Relaxed structures: YTaAg3Ga3

Biaxial strain was applied to YTaAg3Ga3 in the (110) plane. Positive strain is tensile. The atoms and the rest of the lattice relaxed, so that the only stress is the imposed one.

YTaAg3Ga3 (P-4m2), unstable to distortion according to a learned potential, relaxed in PBEsol (GPAW):
{"group": "P-4m2", "cell": {"a": 4.274, "c": 7.832}, "sites": [["Ag", "1b", 0.5, 0.5, 0], ["Ag", "2g", 0, 0.5, 0.2361], ["Ga", "1c", 0.5, 0.5, 0.5], ["Ga", "2g", 0, 0.5, 0.7776], ["Ta", "1a", 0, 0, 0], ["Y", "1d", 0, 0, 0.5]]}

YTaAg3Ga3 (P-4m2), +0.5% biaxial strain in the (110) plane, relaxed in r2SCAN (VASP):
{"group": "C222", "cell": {"a": 6.107, "b": 6.166, "c": 7.859}, "sites": [["Ag", "2b", 0, 0.5, 0], ["Ag", "4k", 0.25, 0.25, 0.2352], ["Ga", "2c", 0, 0.5, 0.5], ["Ga", "4k", 0.25, 0.25, 0.7827], ["Ta", "2a", 0, 0, 0], ["Y", "2d", 0, 0, 0.5]]}

YTaAg3Ga3 (P-4m2), +0.5% biaxial strain in the (110) plane, relaxed in PBEsol (GPAW):
{"group": "C222", "cell": {"a": 6.014, "b": 6.074, "c": 7.871}, "sites": [["Ag", "2b", 0, 0.5, 0], ["Ag", "4k", 0.25, 0.25, 0.2359], ["Ga", "2c", 0, 0.5, 0.5], ["Ga", "4k", 0.25, 0.25, 0.7779], ["Ta", "2a", 0, 0, 0], ["Y", "2d", 0, 0, 0.5]]}

YTaAg3Ga3 (P-4m2), +1% biaxial strain in the (110) plane, relaxed in r2SCAN (VASP):
{"group": "C222", "cell": {"a": 6.079, "b": 6.197, "c": 7.899}, "sites": [["Ag", "2b", 0, 0.5, 0], ["Ag", "4k", 0.25, 0.25, 0.235], ["Ga", "2c", 0, 0.5, 0.5], ["Ga", "4k", 0.25, 0.25, 0.7831], ["Ta", "2a", 0, 0, 0], ["Y", "2d", 0, 0, 0.5]]}

YTaAg3Ga3 (P-4m2), +1% biaxial strain in the (110) plane, relaxed in PBEsol (GPAW):
{"group": "C222", "cell": {"a": 5.986, "b": 6.104, "c": 7.91}, "sites": [["Ag", "2b", 0, 0.5, 0], ["Ag", "4k", 0.25, 0.25, 0.2357], ["Ga", "2c", 0, 0.5, 0.5], ["Ga", "4k", 0.25, 0.25, 0.7782], ["Ta", "2a", 0, 0, 0], ["Y", "2d", 0, 0, 0.5]]}

YTaAg3Ga3 (P-4m2), +1.5% biaxial strain in the (110) plane, relaxed in r2SCAN (VASP):
{"group": "C222", "cell": {"a": 6.051, "b": 6.228, "c": 7.938}, "sites": [["Ag", "2b", 0, 0.5, 0], ["Ag", "4k", 0.25, 0.25, 0.2347], ["Ga", "2c", 0, 0.5, 0.5], ["Ga", "4k", 0.25, 0.25, 0.7835], ["Ta", "2a", 0, 0, 0], ["Y", "2d", 0, 0, 0.5]]}

YTaAg3Ga3 (P-4m2), +1.5% biaxial strain in the (110) plane, relaxed in PBEsol (GPAW):
{"group": "C222", "cell": {"a": 5.96, "b": 6.134, "c": 7.949}, "sites": [["Ag", "2b", 0, 0.5, 0], ["Ag", "4k", 0.25, 0.25, 0.2354], ["Ga", "2c", 0, 0.5, 0.5], ["Ga", "4k", 0.25, 0.25, 0.7785], ["Ta", "2a", 0, 0, 0], ["Y", "2d", 0, 0, 0.5]]}

YTaAg3Ga3 (P-4m2), +1.5% biaxial strain in the (110) plane, other dimensions held, relaxed in r2SCAN (VASP):
{"group": "C222", "cell": {"a": 6.136, "b": 6.228, "c": 7.938}, "sites": [["Ag", "2b", 0, 0.5, 0], ["Ag", "4k", 0.25, 0.25, 0.2337], ["Ga", "2c", 0, 0.5, 0.5], ["Ga", "4k", 0.25, 0.25, 0.785], ["Ta", "2a", 0, 0, 0], ["Y", "2d", 0, 0, 0.5]]}

YTaAg3Ga3 (P-4m2), +1.5% biaxial strain in the (110) plane, other dimensions held, relaxed in PBEsol (GPAW):
{"group": "C222", "cell": {"a": 6.044, "b": 6.134, "c": 7.949}, "sites": [["Ag", "2b", 0, 0.5, 0], ["Ag", "4k", 0.25, 0.25, 0.2345], ["Ga", "2c", 0, 0.5, 0.5], ["Ga", "4k", 0.25, 0.25, 0.78], ["Ta", "2a", 0, 0, 0], ["Y", "2d", 0, 0, 0.5]]}
